Relaxed structures: CdZnSSe

One point defect at a time was put into CdZnSSe: Cd-on-Zn antisite (next to 1 S and 3 Se); Se vacancy (next to 4 Cd); Cd vacancy (next to 3 S and 1 Se). The perfect cell has 32 atoms. Its lattice was held, and the atoms relaxed.

CdZnSSe (P3m1), relaxed in PBE (VASP):
{"group": "P3m1", "cell": {"a": 4.107, "c": 13.581}, "sites": [["Cd", "1b", "1/3", "2/3", 0.0167], ["Cd", "1c", "2/3", "1/3", 0.7378], ["S", "1a", 0, 0, 0.0849], ["S", "1b", "1/3", "2/3", 0.3083], ["Se", "1b", "1/3", "2/3", 0.8208], ["Se", "1c", "2/3", "1/3", 0.5417], ["Zn", "1a", 0, 0, 0.2581], ["Zn", "1b", "1/3", "2/3", 0.4816]]}

A neutral Cd-on-Zn antisite (next to 1 S and 3 Se) in CdZnSSe (P3m1), 32-atom cell, relaxed in PBE (VASP):
{"group": "P3m1", "cell": {"a": 8.214, "c": 13.581}, "sites": [["Cd", "1a", 0, 0, 0.5152], ["Cd", "1a", 0, 0, 0.9839], ["Cd", "1c", "2/3", "1/3", 0.2641], ["Cd", "3d", 0.0003, 0.5002, 0.983], ["Cd", "3d", 0.1683, 0.3365, 0.2586], ["S", "1a", 0, 0, 0.7021], ["S", "1b", "1/3", "2/3", 0.915], ["S", "3d", 0.3338, 0.1669, 0.9169], ["S", "3d", 0.5002, 0.0004, 0.6925], ["Se", "1a", 0, 0, 0.1799], ["Se", "1c", "2/3", "1/3", 0.4596], ["Se", "3d", 0.1754, 0.3508, 0.4535], ["Se", "3d", 0.5016, 0.0032, 0.1779], ["Zn", "1b", "1/3", "2/3", 0.7419], ["Zn", "3d", 0.3341, 0.1671, 0.7444], ["Zn", "3d", 0.5002, 0.0004, 0.5194]]}

A neutral Se vacancy (next to 4 Cd) in CdZnSSe (P3m1), 32-atom cell, relaxed in PBE (VASP):
{"group": "P3m1", "cell": {"a": 8.214, "c": 13.581}, "sites": [["Cd", "1a", 0, 0, 0.9317], ["Cd", "1c", "2/3", "1/3", 0.2523], ["Cd", "3d", 0.0075, 0.5038, 0.9964], ["Cd", "3d", 0.1285, 0.257, 0.2577], ["S", "1a", 0, 0, 0.7002], ["S", "1b", "1/3", "2/3", 0.9169], ["S", "3d", 0.0004, 0.5002, 0.69], ["S", "3d", 0.3473, 0.1737, 0.9182], ["Se", "1c", "2/3", "1/3", 0.4537], ["Se", "3d", 0.018, 0.509, 0.1905], ["Se", "3d", 0.1642, 0.3284, 0.4578], ["Zn", "1a", 0, 0, 0.5242], ["Zn", "1b", "1/3", "2/3", 0.7428], ["Zn", "3d", 0.3439, 0.172, 0.742], ["Zn", "3d", 0.5005, 0.0011, 0.5137]]}

A neutral Cd vacancy (next to 3 S and 1 Se) in CdZnSSe (P3m1), 32-atom cell, relaxed in PBE (VASP):
{"group": "P3m1", "cell": {"a": 8.214, "c": 13.581}, "sites": [["Cd", "1c", "2/3", "1/3", 0.2602], ["Cd", "3d", 0.1587, 0.3174, 0.2616], ["Cd", "3d", 0.5054, 0.0109, 0.9745], ["S", "1a", 0, 0, 0.6929], ["S", "1b", "1/3", "2/3", 0.9174], ["S", "3d", 0.3148, 0.1574, 0.9197], ["S", "3d", 0.5001, 0.0001, 0.6932], ["Se", "1a", 0, 0, 0.1623], ["Se", "1c", "2/3", "1/3", 0.4572], ["Se", "3d", 0.0037, 0.5019, 0.1772], ["Se", "3d", 0.1665, 0.3329, 0.4576], ["Zn", "1a", 0, 0, 0.5217], ["Zn", "1b", "1/3", "2/3", 0.7441], ["Zn", "3d", 0.3317, 0.1658, 0.7493], ["Zn", "3d", 0.5002, 0.0003, 0.5206]]}
